Monoclinic C6F4Cl2 from first principles

This crystal was modelled from C6F4I2 (P21/c) by replacing I by Cl.

How was it computed?
The geometry is from r2SCAN+D3(BJ) (our DFT code, 500 eV cutoff) under symmetry constraints. Single-point runs followed with the hybrid HSE06+D3(BJ) (our DFT code). Values from rVV10 (our DFT code) follow a separate relaxation.

Computing times, on virtual CPUs of a shared AMD EPYC server
Method | k-points | One run
r2SCAN+D3(BJ) (our DFT code) | 3×4×2 | 50 s on 1 CPU
r2SCAN+D3(BJ) (VASP) | 3×4×2 | not given
rVV10 (our DFT code) | 3×4×2 | 43 s on 1 CPU
TASK (VASP) | 3×4×2 | not given
r2SCAN+D3(BJ)-ATM (our DFT code) | 3×4×2 | 31 s on 1 CPU
DD-r2SCANH (VASP) | 2×2×1 | not given
HSE06+D3(BJ) (our DFT code) | 3×4×2 | 80 s on 2 CPUs
One run is the wall time to compute the 24-atom cell from scratch, at fixed geometry with those k-points, plus any analysis of its bands, orbitals and charges, which differs between methods. One run of DD-r2SCANH (VASP) leaves out the run for its permittivity. Semilocal runs correct the energies, forces and stresses of HSE06+D3(BJ) (our DFT code) for a coarse k-mesh, and a single run's time leaves them out.

The cell's proportions changed by 64% as it relaxed. The formation energy's elemental references include diamond-cubic C. The HSE06+D3(BJ) k-mesh is coarse, which can put its gap about 0.05 eV off.

Where are the atoms?
data_C6F4Cl2
_symmetry_space_group_name_H-M 'P21/c'
_symmetry_Int_Tables_number 14
_cell_length_a 7.928
_cell_length_b 4.488
_cell_length_c 10.885
_cell_angle_alpha 90
_cell_angle_beta 110.25
_cell_angle_gamma 90
loop_
_atom_site_label
_atom_site_fract_x
_atom_site_fract_y
_atom_site_fract_z
C1 0.0429 0.7002 0.4193
C2 0.1781 0.9528 0.014
C3 0.1369 0.1545 0.0964
F1 0.3479 0.9035 0.0253
F2 0.0877 0.8934 0.3432
Cl1 0.3032 0.3386 0.215

What is known of its stability?
At 0 K, rVV10 finds no imaginary vibration at the zone centre.

What does the calculation predict?
Property | Method and value
Band gap (eV) | r2SCAN+D3(BJ) gives 3.97, HSE06+D3(BJ) gives 4.87, rVV10 gives 3.30
Formation energy (eV/atom) | r2SCAN+D3(BJ) gives −0.704, rVV10 gives −0.690
Volume per atom (Å³) | r2SCAN+D3(BJ) gives 15.14, rVV10 gives 14.94
Bulk modulus (GPa) | rVV10 gives 11

In r2SCAN+D3(BJ) the gap is indirect; the valence edge is mainly C p and Cl p. The hybrid DD-r2SCANH in the program VASP disagrees on the band gap, giving 6.91 eV.